Relaxed structures: MgScZr

Films of MgScZr were cut with (100) or (110) faces. Each has the bulk's composition, and bare surfaces. The in-plane lattice was held at the bulk's, and all atoms relaxed.

The (100) surface of MgScZr (I4mm), 8.0 Å film, relaxed in r2SCAN (VASP):
15
Lattice="13.2034 0 0 0 3.2631 0 0 0 19.4103" pbc="T T F"
Mg 2.409 1.632 6.444
Sc 6.424 1.632 6.453
Zr 11.1 1.632 6.631
Mg 8.825 0 7.912
Sc 0.047 0 8.096
Zr 4.554 0 8.166
Mg 2.31 1.632 9.705
Sc 6.684 1.632 9.705
Zr 11.106 1.632 9.705
Zr 4.554 0 11.244
Sc 0.047 0 11.315
Mg 8.825 0 11.498
Zr 11.1 1.632 12.78
Mg 2.409 1.632 12.966
Sc 6.424 1.632 12.958

The (100) surface of MgScZr (I4mm), 8.0 Å film, relaxed in PBEsol (VASP):
15
Lattice="13.1946 0 0 0 3.205 0 0 0 19.4103" pbc="T T F"
Mg 2.401 1.603 6.458
Sc 6.35 1.603 6.511
Zr 11.161 1.603 6.715
Mg 8.823 0 7.919
Sc 0.081 0 8.128
Zr 4.52 0 8.197
Mg 2.305 1.603 9.705
Sc 6.645 1.603 9.705
Zr 11.139 1.603 9.705
Zr 4.52 0 11.214
Sc 0.081 0 11.282
Mg 8.823 0 11.492
Zr 11.161 1.603 12.695
Sc 6.35 1.603 12.899
Mg 2.401 1.603 12.952

The (110) surface of MgScZr (I4mm), 11.3 Å film, relaxed in r2SCAN (VASP):
15
Lattice="6.9932 -0.0373 0 -1.4994 4.3644 0 0 0 22.0655" pbc="T T F"
Mg 3.309 3.576 6.432
Sc 6.227 2.139 6.478
Zr 2.071 0.711 6.694
Zr 1.199 2.852 8.727
Sc 5.459 4.315 8.708
Mg 4.104 1.41 8.763
Zr 1.975 0.678 11.033
Sc 6.214 2.135 11.033
Mg 3.32 3.58 11.033
Mg 4.104 1.41 13.302
Zr 1.199 2.852 13.339
Sc 5.459 4.315 13.357
Zr 2.071 0.711 15.372
Sc 6.227 2.139 15.587
Mg 3.309 3.576 15.633

The (110) surface of MgScZr (I4mm), 11.3 Å film, relaxed in PBEsol (VASP):
15
Lattice="6.9757 0.0002 0 -1.4726 4.2867 0 0 0 22.0655" pbc="T T F"
Sc -0.727 2.147 6.534
Mg 3.313 3.535 6.473
Zr 2.05 0.704 6.771
Sc 5.469 4.275 8.746
Mg 4.103 1.41 8.792
Zr 1.207 2.811 8.76
Zr 1.966 0.675 11.033
Sc 6.219 2.136 11.033
Mg 3.329 3.54 11.033
Mg 4.103 1.41 13.274
Zr 1.207 2.811 13.305
Sc 5.469 4.275 13.32
Zr 2.05 0.704 15.294
Sc -0.727 2.147 15.531
Mg 3.313 3.535 15.592
